Relaxed structures: Ga4N3P

In Ga4N3P, one P atom in 4 was replaced by Si, Ge or Sn. All runs used one cell of 32 atoms, in which the atoms and the lattice relaxed.

Si substituting for P in Ga4N3P (P3m1), 1 in 4, relaxed in PBE (VASP):
{"group": "P3m1", "cell": {"a": 6.693, "c": 11.364}, "sites": [["Ga", "1a", 0, 0, 0.0084], ["Ga", "1a", 0, 0, 0.4685], ["Ga", "1c", "2/3", "1/3", 0.2369], ["Ga", "1c", "2/3", "1/3", 0.7838], ["Ga", "3d", 0.0008, 0.5004, 0.0102], ["Ga", "3d", 0.166, 0.3319, 0.2371], ["Ga", "3d", 0.1674, 0.3347, 0.7816], ["Ga", "3d", 0.5015, 0.003, 0.4615], ["N", "1a", 0, 0, 0.294], ["N", "1a", 0, 0, 0.8326], ["N", "1c", "2/3", "1/3", 0.0627], ["N", "3d", 0.0015, 0.5007, 0.2894], ["N", "3d", 0.0021, 0.501, 0.8359], ["N", "3d", 0.166, 0.332, 0.0631], ["P", "3d", 0.1684, 0.3368, 0.5675], ["Si", "1c", "2/3", "1/3", 0.5743]]}

Ge substituting for P in Ga4N3P (P3m1), 1 in 4, relaxed in PBE (VASP):
{"group": "P3m1", "cell": {"a": 6.7, "c": 11.394}, "sites": [["Ga", "1a", 0, 0, 0.0081], ["Ga", "1a", 0, 0, 0.4679], ["Ga", "1c", "2/3", "1/3", 0.2366], ["Ga", "1c", "2/3", "1/3", 0.7883], ["Ga", "3d", 0.0014, 0.5007, 0.0106], ["Ga", "3d", 0.0015, 0.5008, 0.4603], ["Ga", "3d", 0.1657, 0.3315, 0.2366], ["Ga", "3d", 0.1674, 0.3347, 0.7816], ["Ge", "1c", "2/3", "1/3", 0.5772], ["N", "1a", 0, 0, 0.2937], ["N", "1a", 0, 0, 0.8325], ["N", "1c", "2/3", "1/3", 0.0626], ["N", "3d", 0.0016, 0.5008, 0.2887], ["N", "3d", 0.0028, 0.5014, 0.8365], ["N", "3d", 0.1659, 0.3318, 0.063], ["P", "3d", 0.168, 0.3359, 0.567]]}

Sn substituting for P in Ga4N3P (P3m1), 1 in 4, relaxed in PBE (VASP):
{"group": "P3m1", "cell": {"a": 6.682, "c": 11.615}, "sites": [["Ga", "1a", 0, 0, 0.0087], ["Ga", "1a", 0, 0, 0.4658], ["Ga", "1c", "2/3", "1/3", 0.2358], ["Ga", "1c", "2/3", "1/3", 0.7956], ["Ga", "3d", 0.0012, 0.5006, 0.012], ["Ga", "3d", 0.0394, 0.5197, 0.4518], ["Ga", "3d", 0.1654, 0.3309, 0.233], ["Ga", "3d", 0.1671, 0.3341, 0.7862], ["N", "1a", 0, 0, 0.2932], ["N", "1a", 0, 0, 0.8368], ["N", "1c", "2/3", "1/3", 0.063], ["N", "3d", 0.0023, 0.5011, 0.2838], ["N", "3d", 0.0037, 0.5018, 0.8405], ["N", "3d", 0.1655, 0.3311, 0.0631], ["P", "3d", 0.165, 0.3301, 0.572], ["Sn", "1c", "2/3", "1/3", 0.5739]]}
